Computed properties of ScMn2In4 (I4/mmm)

ScMn2In4 was derived from ScMn2Ga4 (I4/mmm) by replacing Ga by In.

The geometry is from r2SCAN (our DFT code, 500 eV cutoff) under symmetry constraints. Values from the hybrid HSE06 (our DFT code), PBEsol (our DFT code) and the machine-learned potential MACE-MPA-0 follow a separate relaxation.

Computing times, on virtual CPUs of a shared AMD EPYC server
Method | k-points | One run
r2SCAN (our DFT code) | 9×9×9 | 2.6 min on 1 CPU
PBEsol (our DFT code) | 9×9×9 | 77 s on 1 CPU
MS-B86bl (VASP) | 9×9×9 | not given
r2SCAN+rVV10 (our DFT code) | 9×9×9 | 61 s on 2 CPUs
HSE06 (our DFT code) | 7×7×7 | 62 s on 12 CPUs
HISS (our DFT code) | 7×7×7 | 1.9 min on 12 CPUs
MACE-MPA-0 | n/a | under 1 s on 1 CPU
PBEsol+DMFT (w2dynamics) | 8×8×8 | not given
One run is the wall time to compute the 7-atom cell from scratch, at fixed geometry with those k-points, plus any analysis of its bands, orbitals and charges, which differs between methods. DMFT's k-points and times are for primitive cells, which can have fewer atoms, and one run covers its bands and all the iterations of its loop.

r2SCAN tends to overstate a metal's moments. The formation energy's elemental references include antiferromagnetic fcc Mn. HSE06 tends to make a metal's bands too wide and its moments too large, so a GGA is often nearer to measurement. The density of states is a broadened average over interpolated bands, and can be 20% or more from the value at the Fermi level itself. Bulk ScMn2In4 was computed with parallel spins. At its relaxed geometry under PBEsol, the lower of two antiparallel starts ends within 15 meV per magnetic atom, so the true order is left open. That test may not hold for r2SCAN, which finds much larger moments.

The crystal is tetragonal (I4/mmm). Its primitive cell in extended XYZ format, in Å:
7
Lattice="-3.5701 3.5701 2.8364 3.5701 -3.5701 2.8364 3.5701 3.5701 -2.8364" pbc="T T T"
Sc 0 0 0
Mn 0 3.57 1.418
Mn 3.57 0 1.418
In 2.109 2.109 0
In 1.461 1.461 2.836
In 1.461 -1.461 2.836
In -1.461 1.461 2.836

Property | r2SCAN | HSE06 | PBEsol | MACE-MPA-0
Formation energy (eV/atom) | −0.142 | −0.108 | 0.028 | 0.000
Spin moment per atom (μB) | 1.00 | 1.18 | 0.80 | n/a
Volume per atom (Å³) | 20.66 | 21.80 | 19.16 | 20.50
Bulk modulus (GPa) | 59 | 57 | 72 | 62
Density of states at E_F (states/eV per atom) | 0.61 | 0.44 | 0.75 | n/a
Shear modulus (GPa) | 29 | n/a | 37 | 33

It has no band gap in r2SCAN, and the states at the Fermi level are mainly Mn d and Sc d. It has none in HSE06 or HISS either. Dynamical mean-field theory (PBEsol+DMFT in w2dynamics; U = 6 eV and J = 0.76 eV on Mn d) describes the paramagnet at 600 K. Such results depend on U and J. The paramagnet is a bad metal, in which d electrons of Mn scatter too strongly to form quasiparticles, so it has no mass enhancement. It has unscreened d moments of up to 3.4 μB.

At 0 K, PBEsol finds no imaginary vibration at the zone centre.